NaSbSeS (P2/m)

NaSbSeS was modelled from InSbSe2 (R-3m) by replacing In by Na, then replacing 50% of the Se by S in an ordered pattern.

HSE06: hybrid DFT (VASP), gave the structure
r2SCAN: meta-GGA DFT (VASP), relaxed for itself
PET-OMat-S: machine-learned potential, relaxed for itself

Computing times, on virtual CPUs of a shared Intel Xeon server
Method | k-points | One run
HSE06 (VASP) | 3×2×2 | 5.5 min on 1 CPU
r2SCAN (VASP) | 7×4×4 | 3.6 min on 1 CPU
LAK (VASP) | 7×4×4 | 3.3 min on 1 CPU
TASK (VASP) | 7×4×4 | 3.3 min on 1 CPU
CAM-B3LYP (VASP) | 4×2×2 | 3.9 min on 2 CPUs
HSE06+BSE (VASP) | 7×4×4 | 19 min on 16 CPUs
PET-OMat-S | n/a | under 1 s on 1 CPU
One run is the wall time to compute the 8-atom cell from scratch, at fixed geometry with those k-points, plus any analysis of its bands, orbitals and charges, which differs between methods. Semilocal runs correct the energies, forces and stresses of HSE06 (VASP) for a coarse k-mesh, and a single run's time leaves them out. The time of a method with +BSE in its name includes its semilocal bands and screening, but not the run whose gap it borrows.

A machine-learned potential finds that this structure, once disturbed, distorts and gains at least 6 meV per atom. Spin-orbit coupling is left out of the properties listed below, though the crystal holds Sb. The formation energy's elemental references include the S8 molecule. Optical values are for the mean permittivity over polarisations, from direct transitions, broadened by 0.1 eV or more, and lack excitons, local fields and phonons. They have a k-mesh of their own (10×6×6), which can leave them a few per cent off. For HSE06 they come from its own bands, often on a coarser mesh. The onset of absorption is not the band gap. In tests on known crystals, it was typically 23% too low in PBEsol and 8% too low in r2SCAN, but 9% too high with the hybrid HSE06. The HSE06 k-mesh is coarse, which can put its gap about 0.1 eV off.

The crystal is monoclinic (P2/m). Its primitive cell in POSCAR format:
NaSbSeS
1.0
4.0232 0 0
0 -6.9691 0.0006
0 2.3237 -6.9096
Se S Na Sb
2 2 2 2
Direct
0 0.7546 0.2606
0 0.2454 0.7394
0.5 0.259 0.2806
0.5 0.741 0.7194
0 0 0
0.5 0.5 0
0.5 0 0.5
0 0.5 0.5

At 0 K, PET-OMat-S finds it unstable, with imaginary vibration at the zone centre (down to 59i cm⁻¹).

Band gap (eV): HSE06 gives 1.30, r2SCAN gives 1.03
Formation energy (eV/atom): HSE06 gives −0.649, r2SCAN gives −0.733, PET-OMat-S gives −0.632
Volume per atom (Å³): HSE06 gives 24.22, r2SCAN gives 24.26, PET-OMat-S gives 24.96
Onset of strong absorption (10 per μm), in eV: HSE06 gives 2.19, r2SCAN gives 2.18

In HSE06 the gap is indirect; the conduction edge is mainly Sb p. CAM-B3LYP typically makes a semiconductor's gap 2.5 eV too wide. The hybrid CAM-B3LYP in the program VASP disagrees on the band gap, giving 3.76 eV. All-electron PBEsol in the program FLEUR disagrees on the band gap, giving 0.68 eV.